Relaxed structures: SnGeSi4N8

One point defect at a time was put into SnGeSi4N8: N vacancy (site 7 of 8); Si vacancy (site 1 of 4); Ge-on-Si antisite (site 1 of 4). The perfect cell has 28 atoms. Its lattice was held, and the atoms relaxed.

SnGeSi4N8 (Pm), relaxed in r2SCAN (VASP):
{"group": "Pm", "cell": {"a": 7.824, "b": 3.014, "c": 7.909, "beta": 119.26}, "sites": [["Ge", "1a", 0.1762, 0, 0.4003], ["N", "1a", 0.3495, 0, 0.6628], ["N", "1a", 0.3615, 0, 0.3217], ["N", "1a", 0.6961, 0, 0.0267], ["N", "1a", 0.9372, 0, 0.6379], ["N", "1b", 0.0207, 0.5, 0.3136], ["N", "1b", 0.2899, 0.5, 0.007], ["N", "1b", 0.6673, 0.5, 0.3262], ["N", "1b", 0.6778, 0.5, 0.7059], ["Si", "1a", 0.6034, 0, 0.7698], ["Si", "1b", 0.4202, 0.5, 0.2497], ["Si", "1b", 0.7646, 0.5, 0.1687], ["Si", "1b", 0.8095, 0.5, 0.5781], ["Sn", "1a", 0.2262, 0, 0.8315]]}

SnGeSi4N8 (Pm), relaxed in PBEsol (VASP):
{"group": "Pm", "cell": {"a": 7.824, "b": 3.017, "c": 7.917, "beta": 119.23}, "sites": [["Ge", "1a", 0.1742, 0, 0.4009], ["N", "1a", 0.349, 0, 0.6627], ["N", "1a", 0.3625, 0, 0.3254], ["N", "1a", 0.6943, 0, 0.0247], ["N", "1a", 0.9402, 0, 0.6367], ["N", "1b", 0.0197, 0.5, 0.3121], ["N", "1b", 0.2861, 0.5, 0.0086], ["N", "1b", 0.6673, 0.5, 0.3257], ["N", "1b", 0.6792, 0.5, 0.705], ["Si", "1a", 0.6033, 0, 0.7676], ["Si", "1b", 0.4203, 0.5, 0.2522], ["Si", "1b", 0.7631, 0.5, 0.1667], ["Si", "1b", 0.812, 0.5, 0.5775], ["Sn", "1a", 0.2288, 0, 0.8341]]}

A neutral N vacancy (site 7 of 8) in SnGeSi4N8 (Pm), 28-atom cell, spin-polarized, relaxed in r2SCAN (VASP):
27
Lattice="0 -6.0274 0 7.9539 0 0.0484 -3.9349 3.0137 6.7627" pbc="T T T"
N 5.341 -3.025 0.325
N 5.341 0.011 0.325
Si 5.262 -4.521 1.224
Si 5.34 -1.507 1.223
Si 2.41 -4.521 1.581
Si 2.42 -1.507 1.573
N 1.678 -3.008 2.016
N -1.154 -1.507 2.027
N 1.678 -0.006 2.016
N 4.012 -1.507 2.321
N 3.98 -4.521 2.357
Sn -0.266 -3.181 2.655
Sn -0.266 0.167 2.655
Si 4.272 -1.507 4.052
Si 4.251 1.507 4.087
N 5.112 -3.02 4.561
N 5.112 0.006 4.561
N -0.021 -2.98 4.665
N -0.021 -0.034 4.665
N 2.693 -1.507 4.812
N 2.669 1.507 4.824
Ge 1.709 -3.006 5.256
Ge 1.709 -0.008 5.256
Si -1.44 -3.011 5.641
Si -1.44 -0.002 5.641
N -1.485 -1.507 6.586
N -1.472 1.507 6.575

A neutral N vacancy (site 7 of 8) in SnGeSi4N8 (Pm), 28-atom cell, spin-polarized, relaxed in PBEsol (VASP):
27
Lattice="0 -6.0348 0 7.9623 0 0.0533 -3.9349 3.0174 6.7626" pbc="T T T"
N 5.322 -3.031 0.293
N 5.322 0.013 0.293
Si 5.264 -4.526 1.176
Si 5.325 -1.509 1.201
Si 2.424 -4.526 1.622
Si 2.408 -1.509 1.613
N 6.802 -1.509 2.03
N 1.675 -3.021 2.075
N 1.675 0.004 2.075
N 4.017 -1.509 2.331
N 4.034 -4.526 2.37
Sn -0.322 -3.175 2.632
Sn -0.322 0.158 2.632
Si 4.298 -1.509 4.065
Si 4.288 1.509 4.109
N -0.019 -2.992 4.647
N 5.135 -3.02 4.587
N -0.019 -0.026 4.647
N 5.135 0.002 4.587
N 2.708 -1.509 4.813
N 2.69 1.509 4.82
Ge 1.716 -3.011 5.215
Ge 1.716 -0.007 5.215
Si -1.419 -3.015 5.663
Si -1.419 -0.002 5.663
N -1.46 -1.509 6.616
N -1.467 1.509 6.606

A neutral Si vacancy (site 1 of 4) in SnGeSi4N8 (Pm), 28-atom cell, relaxed in r2SCAN (VASP) (doubtful: the cell, or its vacuum, may be too small for this result):
27
Lattice="0 -6.0274 0 7.9539 0 0.0484 -3.9349 3.0137 6.7627" pbc="T T T"
N 2.432 -5.371 0.033
N 2.432 -0.656 0.033
N 5.313 0 0.21
N 5.71 -3.014 0.351
Si 5.388 -4.534 1.153
Si 5.388 -1.493 1.153
N 1.72 -3.014 1.689
Si 2.375 -4.638 1.765
Si 2.375 -1.39 1.765
N -1.233 -4.629 2.127
N -1.233 -1.398 2.127
N 4.008 -4.495 2.206
N 4.008 -1.532 2.206
Sn -0.187 -3.014 2.288
N 1.565 0 2.371
Sn -0.812 0 3.466
Si 4.267 -1.47 3.944
Si 4.267 1.47 3.944
N 5.061 0 4.345
N 0.07 -3.014 4.364
N 5.089 -3.014 4.392
N 2.706 -1.53 4.705
N 2.706 1.53 4.705
Si -1.389 -3.014 5.156
Ge 1.755 -3.014 5.185
N -0.001 0 5.24
Ge 1.795 0 5.245

A neutral Si vacancy (site 1 of 4) in SnGeSi4N8 (Pm), 28-atom cell, relaxed in PBEsol (VASP) (doubtful: the cell, or its vacuum, may be too small for this result):
27
Lattice="0 -6.0348 0 7.9623 0 0.0533 -3.9349 3.0174 6.7626" pbc="T T T"
N 2.423 -5.375 0.059
N 2.423 -0.66 0.059
N 5.318 0 0.194
N 5.741 -3.017 0.34
Si 5.393 -4.542 1.141
Si 5.393 -1.493 1.141
N 1.71 -3.017 1.71
Si 2.366 -4.643 1.787
Si 2.366 -1.392 1.787
N 6.723 -4.642 2.181
N 4.014 -4.498 2.2
N 4.014 -1.537 2.2
N 6.723 -1.392 2.181
Sn -0.204 -3.017 2.287
N 1.549 0 2.408
Sn -0.8 0 3.471
Si 4.29 -1.472 3.939
Si 4.29 1.472 3.939
N 0.076 -3.017 4.362
N 5.102 -3.017 4.397
N 5.081 0 4.358
N 2.715 -1.533 4.688
N 2.715 1.533 4.688
Si -1.383 -3.017 5.175
Ge 1.765 -3.017 5.168
Ge 1.808 0 5.223
N 0.004 0 5.257

A neutral Ge-on-Si antisite (site 1 of 4) in SnGeSi4N8 (Pm), 28-atom cell, relaxed in r2SCAN (VASP):
28
Lattice="0 -6.0274 0 7.9539 0 0.0484 -3.9349 3.0137 6.7627" pbc="T T T"
N 5.209 -3.014 0.272
N 5.239 0 0.3
Si 5.288 -4.515 1.172
Si 5.288 -1.513 1.172
Si 2.441 -4.528 1.627
Si 2.441 -1.5 1.627
N 6.79 -4.505 1.923
N 6.79 -1.522 1.923
N 1.696 -3.014 2.061
N 1.717 0 2.11
N 4.022 -4.507 2.335
N 4.022 -1.521 2.335
Sn -0.228 0 2.629
Sn -0.227 -3.014 2.697
Si 4.267 -1.517 4.059
Si 4.267 1.517 4.059
N 5.071 0 4.515
N 5.123 -3.014 4.563
N 0.04 0 4.597
N -0.03 -3.014 4.677
N 2.691 -1.52 4.82
N 2.691 1.52 4.82
Ge 1.716 -3.014 5.277
Ge 1.746 0 5.251
Si -1.457 -3.014 5.665
Ge -1.437 0 5.673
N -1.502 -1.572 6.646
N -1.502 1.572 6.646

A neutral Ge-on-Si antisite (site 1 of 4) in SnGeSi4N8 (Pm), 28-atom cell, relaxed in PBEsol (VASP):
28
Lattice="0 -6.0348 0 7.9623 0 0.0533 -3.9349 3.0174 6.7626" pbc="T T T"
N 5.193 -3.017 0.255
N 5.225 0 0.285
Si 5.284 -4.52 1.159
Si 5.284 -1.515 1.159
Si 2.438 -4.533 1.653
Si 2.438 -1.502 1.653
N 6.811 -4.51 1.883
N 6.811 -1.525 1.883
N 1.693 -3.017 2.097
N 1.713 0 2.145
N 4.032 -4.512 2.344
N 4.032 -1.523 2.344
Sn -0.248 0 2.628
Sn -0.247 -3.017 2.695
Si 4.289 -1.518 4.068
Si 4.289 1.518 4.068
N 5.099 0 4.522
N 5.146 -3.017 4.57
N 0.04 0 4.595
N -0.026 -3.017 4.674
N 2.707 -1.521 4.827
N 2.707 1.521 4.827
Ge 1.753 0 5.235
Ge 1.725 -3.017 5.262
Si -1.446 -3.017 5.681
Ge -1.425 0 5.69
N -1.504 -1.572 6.664
N -1.504 1.572 6.664
